Relaxed structures: LaTaO4

In LaTaO4, one Ta atom in 4 was replaced by Ir or Bi. All runs used one cell of 24 atoms, in which the atoms and the lattice relaxed.

LaTaO4 (Cmc21), relaxed in r2SCANh:
{"group": "Cmc2_1", "cell": {"a": 3.944, "b": 14.678, "c": 5.642}, "sites": [["La", "4a", 0, 0.171, 0.5109], ["O", "4a", 0, 0.0863, 0.9307], ["O", "4a", 0, 0.3012, 0.2578], ["O", "4a", 0, 0.337, 0.7303], ["O", "4a", 0, 0.4692, 0.1208], ["Ta", "4a", 0, 0.4149, 0.4636]]}

Ir substituting for Ta in LaTaO4 (Cmc21), 1 in 4, spin-polarized, relaxed in HSE06:
24
Lattice="-3.9174 -0.0899 -5.5999 3.9175 -0.1058 -5.5997 -1.9438 -7.354 -0.1289" pbc="T T T"
O -1.949 -6.293 -10.766
La -1.937 -4.862 -8.511
Ta -1.902 -1.38 -8.166
O -0.002 -1.2 -7.961
O 0.074 -5.289 -7.18
O -3.976 -5.058 -7.053
O -1.818 -3.027 -6.968
O 1.801 -3.013 -7.034
O -2.138 -0.557 -6.284
O 2.101 -0.603 -6.248
La -3.899 -2.536 -5.702
Ta -3.926 -6.179 -5.54
O -1.964 -6.212 -5.523
Ta 0.039 -6.18 -5.549
La -0.015 -2.266 -5.441
O 0.012 -4.474 -4.484
O -3.905 -4.578 -4.375
O -2.054 -2.483 -4.074
O 2.086 -2.504 -4.054
O -3.706 -7.141 -3.642
O -0.21 -7.003 -3.637
La -1.936 -4.767 -3.032
O 0.01 -1.656 -2.537
Ir -1.944 -1.325 -2.495

Ir substituting for Ta in LaTaO4 (Cmc21), 1 in 4, spin-polarized, relaxed in PBEsol:
24
Lattice="-3.9071 -0.0943 -5.5615 3.9099 -0.1163 -5.5631 -1.9335 -7.2797 -0.1387" pbc="T T T"
O -1.942 -6.263 -10.639
La -1.927 -4.848 -8.428
Ta -1.875 -1.381 -8.109
O 0.014 -1.123 -7.921
O 0.102 -5.254 -7.167
O -3.981 -4.955 -7
O 1.743 -3.024 -6.976
O -1.768 -3.011 -6.911
O -2.185 -0.563 -6.247
O 2.134 -0.624 -6.199
La -3.899 -2.547 -5.695
O -1.952 -6.153 -5.577
Ta -3.917 -6.125 -5.49
Ta 0.051 -6.119 -5.518
La -0.006 -2.196 -5.353
O 0.021 -4.41 -4.467
O -3.896 -4.521 -4.331
O -2.069 -2.466 -4.074
O 2.104 -2.498 -4.04
O -3.606 -7.052 -3.644
O -0.286 -6.917 -3.609
La -1.919 -4.753 -3.03
O 0.01 -1.731 -2.567
Ir -1.932 -1.333 -2.477

Ir substituting for Ta in LaTaO4 (Cmc21), 1 in 4, spin-polarized, relaxed in r2SCAN:
24
Lattice="-3.9243 -0.0921 -5.611 3.9253 -0.1145 -5.6113 -1.9413 -7.3084 -0.1371" pbc="T T T"
O -1.95 -6.294 -10.75
La -1.933 -4.88 -8.491
Ta -1.882 -1.381 -8.182
O 0.004 -1.103 -7.995
O 0.102 -5.279 -7.209
O -4.001 -4.989 -7.052
O -1.774 -3.012 -6.98
O 1.746 -3.014 -7.049
O -2.186 -0.553 -6.312
O 2.136 -0.62 -6.25
La -3.913 -2.533 -5.73
O -1.963 -6.183 -5.624
Ta 0.051 -6.143 -5.564
Ta -3.934 -6.146 -5.546
La -0.009 -2.197 -5.396
O 0.02 -4.441 -4.507
O -3.913 -4.552 -4.377
O -2.079 -2.468 -4.098
O 2.114 -2.496 -4.059
O -3.623 -7.085 -3.677
O -0.283 -6.957 -3.65
La -1.932 -4.78 -3.049
O 0.01 -1.732 -2.576
Ir -1.941 -1.327 -2.502

Ir substituting for Ta in LaTaO4 (Cmc21), 1 in 4, spin-polarized, relaxed in r2SCAN+D3(BJ)-ATM:
24
Lattice="-3.917 -0.0936 -5.6016 3.9188 -0.1172 -5.6024 -1.9366 -7.2738 -0.1401" pbc="T T T"
O -1.946 -6.276 -10.72
La -1.929 -4.875 -8.47
Ta -1.874 -1.38 -8.169
O 0.007 -1.074 -7.983
O 0.109 -5.259 -7.204
O -3.997 -4.957 -7.039
O -1.758 -3.002 -6.969
O 1.729 -3.005 -7.038
O -2.198 -0.555 -6.305
O 2.144 -0.625 -6.238
La -3.907 -2.525 -5.724
O -1.958 -6.164 -5.641
Ta 0.054 -6.113 -5.557
Ta -3.928 -6.12 -5.536
La -0.008 -2.17 -5.376
O 0.023 -4.416 -4.505
O -3.906 -4.531 -4.369
O -2.082 -2.457 -4.094
O 2.117 -2.489 -4.054
O -3.594 -7.049 -3.678
O -0.298 -6.921 -3.645
La -1.925 -4.766 -3.047
O 0.008 -1.746 -2.585
Ir -1.937 -1.323 -2.498

Ir substituting for Ta in LaTaO4 (Cmc21), 1 in 4, spin-polarized, relaxed in r2SCANh:
24
Lattice="-3.9177 -0.0905 -5.6046 3.9188 -0.1116 -5.605 -1.9393 -7.2946 -0.1342" pbc="T T T"
O -1.947 -6.269 -10.746
La -1.932 -4.87 -8.489
Ta -1.883 -1.377 -8.174
O 0.003 -1.116 -7.979
O 0.094 -5.262 -7.194
O -3.988 -4.984 -7.041
O -1.78 -3.004 -6.976
O 1.756 -3 -7.045
O -2.178 -0.552 -6.304
O 2.13 -0.615 -6.245
La -3.905 -2.523 -5.72
O -1.961 -6.18 -5.597
Ta 0.049 -6.128 -5.557
Ta -3.928 -6.133 -5.54
La -0.012 -2.195 -5.397
O 0.016 -4.433 -4.5
O -3.904 -4.544 -4.373
O -2.073 -2.46 -4.088
O 2.106 -2.49 -4.054
O -3.637 -7.071 -3.665
O -0.258 -6.941 -3.642
La -1.931 -4.769 -3.041
O 0.009 -1.708 -2.573
Ir -1.939 -1.321 -2.5

Bi substituting for Ta in LaTaO4 (Cmc21), 1 in 4, relaxed in HSE06:
24
Lattice="-3.9762 -0.0052 -5.6573 3.9659 0.0122 -5.65 -2.0015 -7.4513 0.0028" pbc="T T T"
La -1.996 -4.836 -8.538
Ta -2.008 -1.27 -8.284
O -0.072 -1.466 -8.204
O -2.052 -2.95 -7.095
O 2.032 -2.968 -7.102
O -3.991 -5.047 -6.976
O -0.006 -4.985 -6.932
O -1.8 -0.423 -6.345
O 1.775 -0.428 -6.303
La -0.03 -2.617 -5.763
La -3.966 -2.599 -5.652
Ta -3.961 -6.192 -5.483
Ta 0.003 -6.156 -5.431
O 1.972 -6.212 -5.345
O -2.002 -6.033 -5.216
O -4.029 -4.497 -4.289
O 0.024 -4.536 -4.262
O -1.921 -2.497 -4.199
O 1.864 -2.429 -4.115
O -0.001 -7.037 -3.552
O -4.019 -6.874 -3.49
La -2.002 -4.904 -2.915
Bi -1.979 -1.233 -2.597
O 0.057 -1.156 -2.235

Bi substituting for Ta in LaTaO4 (Cmc21), 1 in 4, relaxed in PBEsol:
24
Lattice="-3.9837 0.0025 -5.6242 3.9839 0.0073 -5.6243 -1.9964 -7.4057 0.0065" pbc="T T T"
La -1.969 -4.812 -8.509
Ta -1.995 -1.275 -8.243
O -0.074 -1.301 -7.984
O -1.99 -2.951 -7.054
O 1.983 -2.989 -7.072
O -3.989 -4.952 -6.942
O 0 -4.944 -6.897
O -2 -0.426 -6.292
O 1.998 -0.466 -6.224
La -3.975 -2.596 -5.703
La -0.015 -2.611 -5.695
Ta -3.98 -6.125 -5.457
Ta 0.012 -6.113 -5.391
O -1.996 -6.06 -5.259
O 1.991 -6.068 -5.252
O -3.992 -4.455 -4.252
O 0.005 -4.478 -4.214
O -1.995 -2.509 -4.21
O 1.99 -2.458 -4.112
O -0.021 -6.981 -3.515
O -3.985 -6.77 -3.447
La -2.012 -4.877 -2.906
Bi -1.996 -1.223 -2.6
O 0.067 -1.318 -2.364

Bi substituting for Ta in LaTaO4 (Cmc21), 1 in 4, relaxed in r2SCAN:
24
Lattice="-3.9818 -0.0512 -5.6746 3.9604 -0.0186 -5.6594 -2.0158 -7.4121 -0.0497" pbc="T T T"
La -2.014 -4.863 -8.58
O -0.087 -1.619 -8.329
Ta -2.042 -1.324 -8.267
O -4.014 -5.194 -7.151
O -2.136 -2.992 -7.085
O 2.103 -3.004 -7.084
O -0.008 -4.989 -7.017
O -1.714 -0.514 -6.334
O 1.671 -0.493 -6.29
La -0.041 -2.628 -5.804
Ta -3.956 -6.186 -5.578
O 1.96 -6.316 -5.485
Ta 0.008 -6.165 -5.503
La -3.99 -2.408 -5.535
O -2.018 -6.01 -5.282
O -4.084 -4.481 -4.434
O 0.038 -4.561 -4.343
O -1.882 -2.544 -4.187
O 1.775 -2.438 -4.083
O 0.021 -7.042 -3.635
O -4.076 -6.84 -3.551
La -2.005 -4.912 -2.962
Bi -1.973 -1.245 -2.588
O 0.055 -0.998 -2.156

Bi substituting for Ta in LaTaO4 (Cmc21), 1 in 4, relaxed in r2SCAN+D3(BJ)-ATM:
24
Lattice="-3.9605 -0.0654 -5.6654 3.9486 -0.039 -5.6567 -2.0018 -7.3662 -0.0708" pbc="T T T"
La -1.995 -4.854 -8.613
O -0.075 -1.747 -8.267
Ta -2.028 -1.34 -8.248
O -3.937 -5.228 -7.196
O -2.188 -2.982 -7.075
O 2.171 -3.014 -7.067
O -0.046 -4.963 -7.028
O -1.711 -0.551 -6.311
O 1.671 -0.525 -6.28
La -0.045 -2.62 -5.798
Ta -3.935 -6.157 -5.59
O 1.962 -6.245 -5.614
Ta 0.004 -6.145 -5.511
La -3.967 -2.333 -5.496
O -1.999 -6.072 -5.202
O -4.038 -4.45 -4.478
O 0.016 -4.553 -4.354
O -1.863 -2.541 -4.173
O 1.758 -2.437 -4.078
O 0.225 -7.035 -3.676
O -4.191 -6.815 -3.577
La -1.997 -4.903 -2.922
Bi -1.967 -1.246 -2.58
O 0.059 -0.855 -2.24

Bi substituting for Ta in LaTaO4 (Cmc21), 1 in 4, relaxed in r2SCANh:
24
Lattice="-3.9691 -0.0494 -5.666 3.9521 -0.0217 -5.6538 -2.006 -7.3892 -0.0498" pbc="T T T"
La -2.003 -4.852 -8.579
O -0.078 -1.621 -8.291
Ta -2.03 -1.32 -8.257
O -3.988 -5.183 -7.139
O -2.133 -2.98 -7.081
O 2.108 -2.993 -7.081
O -0.014 -4.976 -7.007
O -1.723 -0.518 -6.321
O 1.685 -0.495 -6.289
La -0.039 -2.614 -5.794
Ta -3.948 -6.167 -5.567
O 1.96 -6.282 -5.49
Ta 0.004 -6.146 -5.495
La -3.972 -2.394 -5.534
O -2.007 -6.018 -5.253
O -4.058 -4.466 -4.431
O 0.033 -4.546 -4.34
O -1.876 -2.526 -4.177
O 1.782 -2.431 -4.08
O 0.065 -7.022 -3.631
O -4.086 -6.83 -3.545
La -1.998 -4.897 -2.95
Bi -1.968 -1.243 -2.583
O 0.054 -0.983 -2.184
